Ge3Sc2Se3Te3 (R3m)

This crystal was modelled from Ge3Sb2Se3Te3 (R3m; itself made from Ge3Sb2Te6 by substitution) by replacing Sb by Sc.

How was it computed?
r2SCAN+rVV10: meta-GGA DFT (VASP), gave the structure
rev-vdW-DF2: plane-wave DFT (VASP), relaxed for itself

Computing times, on virtual CPUs of a shared Intel Xeon server
Method | k-points | One run
r2SCAN+rVV10 (VASP) | 8×8×8 | 7.2 min on 16 CPUs
rev-vdW-DF2 (VASP) | 8×8×8 | 5.1 min on 12 CPUs
SCAN (VASP) | 8×8×8 | 65 min on 2 CPUs
SCAN+rVV10 (VASP) | 8×8×8 | 12 min on 6 CPUs
One run is the wall time to compute the 11-atom cell from scratch, at fixed geometry with those k-points, plus any analysis of its bands, orbitals and charges, which differs between methods.

A machine-learned potential finds that this structure, once disturbed, distorts and gains at least 5 meV per atom. The density of states is a broadened average over interpolated bands, and can be 20% or more from the value at the Fermi level itself.

Where are the atoms?
The crystal is trigonal (R3m). Its primitive cell in extended XYZ format, in Å:
11
Lattice="-3.9527 0 0 1.9764 -3.4232 0 1.9764 1.1411 21.4082" pbc="T T T"
Ge -1.976 -1.141 7.975
Ge 0 -2.282 4.384
Ge 1.976 -1.141 20.002
Se 0 0 6.663
Se 0 -2.282 10.517
Se -1.976 -1.141 3.107
Sc 0 -2.282 15.707
Sc 0 0 11.865
Te 1.976 -1.141 13.786
Te 0 0 17.371
Te 0 0 0.096

What does the calculation predict?
Method | Formation energy (eV/atom) | Volume per atom (Å³) | Density of states within 0.4 eV of E_F (states/eV per atom)
r2SCAN+rVV10 | −0.748 | 26.33 | 0.20
rev-vdW-DF2 | −0.695 | 26.10 | 0.25

It has no band gap in r2SCAN+rVV10.